Relaxed structures: BiSeBr

A uniaxial stress strained BiSeBr along [100]. Positive strain is tensile. Indices refer to the conventional cell of the ordered crystal (Pnma). The atoms and the rest of the lattice relaxed, so that the only stress is the imposed one.

BiSeBr (Pnma), -1.6% uniaxial strain along [100], relaxed in PBE+D3(BJ) (VASP):
{"group": "Pnma", "cell": {"a": 8.088, "b": 4.107, "c": 10.551}, "sites": [["Bi", "4c", 0.1382, 0.75, 0.8686], ["Br", "4c", 0.0203, 0.75, 0.3117], ["Se", "4c", 0.1866, 0.25, 0.051]]}

BiSeBr (Pnma), -0.8% uniaxial strain along [100], relaxed in PBE+D3(BJ) (VASP):
{"group": "Pnma", "cell": {"a": 8.154, "b": 4.108, "c": 10.456}, "sites": [["Bi", "4c", 0.1372, 0.75, 0.8673], ["Br", "4c", 0.0197, 0.75, 0.3143], ["Se", "4c", 0.1848, 0.25, 0.0515]]}

BiSeBr (Pnma), +0.8% uniaxial strain along [100], relaxed in PBE+D3(BJ) (VASP):
{"group": "Pnma", "cell": {"a": 8.285, "b": 4.109, "c": 10.304}, "sites": [["Bi", "4c", 0.1347, 0.75, 0.8647], ["Br", "4c", 0.019, 0.75, 0.3187], ["Se", "4c", 0.1815, 0.25, 0.052]]}

BiSeBr (Pnma), +1.6% uniaxial strain along [100], relaxed in PBE+D3(BJ) (VASP):
{"group": "Pnma", "cell": {"a": 8.351, "b": 4.109, "c": 10.236}, "sites": [["Bi", "4c", 0.1333, 0.75, 0.8635], ["Br", "4c", 0.0187, 0.75, 0.3207], ["Se", "4c", 0.1801, 0.25, 0.0522]]}

BiSeBr (Pnma), +1.6% uniaxial strain along [100], other dimensions held, relaxed in PBE+D3(BJ) (VASP):
{"group": "Pnma", "cell": {"a": 8.351, "b": 4.109, "c": 10.373}, "sites": [["Bi", "4c", 0.1316, 0.75, 0.8645], ["Br", "4c", 0.0205, 0.75, 0.3176], ["Se", "4c", 0.1812, 0.25, 0.0507]]}
